Computed properties of Mo6RhAg (Pm-3)

Mo6RhAg was built from Mo6IrAg (Pm-3; itself made from Mo3Pt by substitution) by replacing Ir by Rh.

How was it computed?
We optimised the atoms and lattice with plane-wave PBEsol in our DFT code, keeping the symmetry. For comparison we relaxed it with the machine-learned potential SevenNet-l3i5 and PBE (VASP).

Computing times, on virtual CPUs of a shared Intel Xeon (Granite Rapids) server
Method | k-points | One run
PBEsol (our DFT code) | 8×8×8 | 54 s on 1 CPU
PBE (VASP) | 8×8×8 | not given
SCAN (VASP) | 8×8×8 | not given
SevenNet-l3i5 | n/a | under 1 s on 1 CPU
One run is the wall time to compute the 8-atom cell from scratch, at fixed geometry with those k-points, plus any analysis of its bands, orbitals and charges, which differs between methods.

The density of states is a broadened average over interpolated bands, and can be 20% or more from the value at the Fermi level itself.

Where are the atoms?
{"space_group": "Pm-3 (No. 200)", "abc_angstrom": [4.954, 4.954, 4.954], "angles": [90, 90, 90], "sites": [["Mo", "6g", 0, 0.2469, 0.5], ["Ag", "1b", 0.5, 0.5, 0.5], ["Rh", "1a", 0, 0, 0]]}

What does the calculation predict?
Property | Method and value
Formation energy (eV/atom) | PBEsol gives 0.179, SevenNet-l3i5 gives 0.245, PBE gives 0.199
Volume per atom (Å³) | PBEsol gives 15.20, SevenNet-l3i5 gives 15.80, PBE gives 15.73
Bulk modulus (GPa) | PBEsol gives 263, SevenNet-l3i5 gives 232
Density of states at E_F (states/eV per atom) | PBEsol gives 1.10, PBE gives 1.17
Shear modulus (GPa) | PBEsol gives 62, SevenNet-l3i5 gives 56
Debye temperature from elasticity (K) | PBEsol gives 326, SevenNet-l3i5 gives 313
Highest phonon at Γ (cm⁻¹) | PBEsol gives 253, SevenNet-l3i5 gives 230

It has no band gap in PBEsol, and the states at the Fermi level are mainly Mo d.

What is known of its stability?
At 0 K, PBEsol finds no imaginary vibration at the zone centre. In PBEsol it is unstable against its elements.